Computed properties of Zr8N8TeSe3 (Imm2)

This crystal was modelled from Zr2N2Se (P63/mmc) by replacing 25% of the Se by Te in an ordered pattern.

Structure relaxed by r2SCAN in the program VASP. Relaxed separately: PBEsol (Quantum ESPRESSO) and the machine-learned potential PET-OMAD-S.

Computing times, on virtual CPUs of a shared Intel Xeon server
Method | k-points | One run
r2SCAN (VASP) | 9×9×9 | not given
PBEsol (Quantum ESPRESSO) | 9×9×9 | 10 min on 16 CPUs
PET-OMAD-S | n/a | under 1 s on 1 CPU
One run is the wall time to compute the 20-atom cell from scratch, at fixed geometry with those k-points, plus any analysis of its bands, orbitals and charges, which differs between methods.

Spin-orbit coupling is left out of the properties listed below, though the crystal holds Te. The density of states is a broadened average over interpolated bands, and can be 20% or more from the value at the Fermi level itself.

The crystal is orthorhombic, Imm2 (No. 44), with a = 3.670 Å, b = 26.919 Å, c = 6.357 Å. Its sites are N 4d (0, 0.3401, 0.667), 4d (0, 0.1595, 0.666), 4d (0, 0.0949, 0.334), 4d (0, 0.4055, 0.332); Te 2a (0, 0, 0.002); Se 2b (1/2, 0, 0.499), 4d (0, 0.2500, 0.000); Zr 4d (0, 0.4204, 0.669), 4d (0, 0.0785, 0.664), 4d (0, 0.3250, 0.333), 4d (0, 0.1758, 0.334).

Property | r2SCAN | PBEsol | PET-OMAD-S
Band gap (eV) | 0.17 | 0.00 | n/a
Formation energy (eV/atom) | −1.866 | −1.714 | −1.723
Volume per atom (Å³) | 15.70 | 15.29 | 15.31
Bulk modulus (GPa) | n/a | n/a | 150
Density of states within 0.4 eV of E_F (states/eV per atom) | n/a | 0.05 | n/a

At 0 K, PET-OMAD-S finds no imaginary vibration in a supercell of 80 atoms. Its r2SCAN energy of mixing from Zr2N2Se and Zr2N2Te in the P63/mmc structure is +9 meV/atom.